Relaxed structures: TiS

In TiS, a fraction x of the Ti atoms was replaced by Hf. Every composition used one cell of 16 atoms with 8 of these sites, and the atoms and the lattice relaxed.

HfTi7S8 (P-6m2), relaxed in PBEsol (VASP):
{"group": "P-6m2", "cell": {"a": 6.487, "c": 6.43}, "sites": [["Hf", "1a", 0, 0, 0], ["S", "2i", "2/3", "1/3", 0.2502], ["S", "6n", 0.1694, 0.3387, 0.2543], ["Ti", "1b", 0, 0, 0.5], ["Ti", "3j", 0.5004, 0.0008, 0], ["Ti", "3k", 0.5008, 0.0015, 0.5]]}

HfTiS2 (Imm2), relaxed in r2SCAN (VASP):
{"group": "Imm2", "cell": {"a": 3.348, "b": 6.649, "c": 5.777}, "sites": [["Hf", "2a", 0, 0, 0.9997], ["S", "4d", 0, 0.2475, 0.334], ["Ti", "2b", 0, 0.5, 0.9991]]}

HfTiS2 (Imm2), relaxed in PBEsol (VASP):
{"group": "Imm2", "cell": {"a": 3.308, "b": 6.599, "c": 5.71}, "sites": [["Hf", "2b", 0, 0.5, 0.9988], ["S", "4d", 0, 0.2535, 0.3341], ["Ti", "2a", 0, 0, 0.9997]]}

Hf3TiS4 (Fmm2), relaxed in r2SCAN (VASP):
{"group": "Fmm2", "cell": {"a": 6.73, "b": 6.752, "c": 11.66}, "sites": [["Hf", "4a", 0, 0, 0.4992], ["Hf", "8d", 0.2498, 0, 0.2507], ["S", "8b", 0.25, 0.25, 0.4183], ["S", "8c", 0, 0.248, 0.1649], ["Ti", "4a", 0, 0, 0.9996]]}

Hf3TiS4 (Fmm2), relaxed in PBEsol (VASP):
{"group": "Fmm2", "cell": {"a": 6.657, "b": 6.708, "c": 11.536}, "sites": [["Hf", "4a", 0, 0, 0.4995], ["Hf", "8d", 0.2497, 0, 0.7507], ["S", "8b", 0.25, 0.25, 0.4187], ["S", "8c", 0, 0.2471, 0.1644], ["Ti", "4a", 0, 0, 0.9996]]}

HfS (P-6m2), relaxed in r2SCAN (VASP):
{"group": "P-6m2", "cell": {"a": 3.387, "c": 3.427}, "sites": [["Hf", "1a", 0, 0, 0], ["S", "1d", "1/3", "2/3", 0.5]]}
